Monoclinic NbW3CrMoN6 from first principles

This crystal was built from NbW3Mo2N6 (Cm; itself made from MoN by substitution) by replacing 50% of the Mo by Cr in an ordered pattern.

Method
VASP relaxed the cell in PBE, with PBE PAW potentials (N, Cr_pv, Nb_sv, Mo_sv, W_sv), a 520 eV cutoff, Gaussian smearing of 0.1 eV. That geometry also served for r2SCAN (VASP). A copy was also relaxed with the machine-learned potential MACE-MPA-0.

Computing times, on virtual CPUs of a shared server
Method | k-points | One run
PBE (VASP) | 10×10×4 | 4.8 min on 16 CPUs
r2SCAN (VASP) | 10×10×4 | 9.1 min on 16 CPUs
MACE-MPA-0 | n/a | 1.1 s on 1 CPU
One run is the wall time to compute the 12-atom cell from scratch, at fixed geometry with those k-points, plus any analysis of its bands, orbitals and charges, which differs between methods.

The spins were started parallel, and another order may lie lower.

Properties
Formation energy (eV/atom): PBE gives −0.415, MACE-MPA-0 gives −0.411
Spin moment per atom (μB): PBE gives 0.16, r2SCAN gives 0.22
Volume per atom (Å³): PBE gives 10.11, MACE-MPA-0 gives 9.88
Bulk modulus (GPa): MACE-MPA-0 gives 402

It has no band gap in PBE. Local-orbital PBE in the program SIESTA disagrees on the formation energy, giving −0.610 eV/atom.

Stability
At 0 K, MACE-MPA-0 finds no imaginary vibration in a supercell of 24 atoms. Its PBE energy of mixing from NbW3Mo2N6 and NbW3Cr2N6 in the Cm structure is +6 meV/atom.

Structure
The crystal is monoclinic (Cm). Its primitive cell in extended XYZ format, in Å:
12
Lattice="-2.876 0 0 1.438 2.6737 -5.5848 0 -7.5269 -0.0518" pbc="T T T"
N -1.438 -5.965 -0.313
N -1.438 -4.767 -3.49
N -1.438 -1.709 -4.043
N 0 -3.191 -1.612
N 0 0.024 -2.169
N 0 1.054 -5.272
Nb -1.438 0.515 -3.727
Cr 0 -3.227 -3.756
Mo -1.438 -1.579 -1.828
W 0 -0.045 -0.055
W 0 -5.303 -1.912
W -1.438 -3.835 -0.032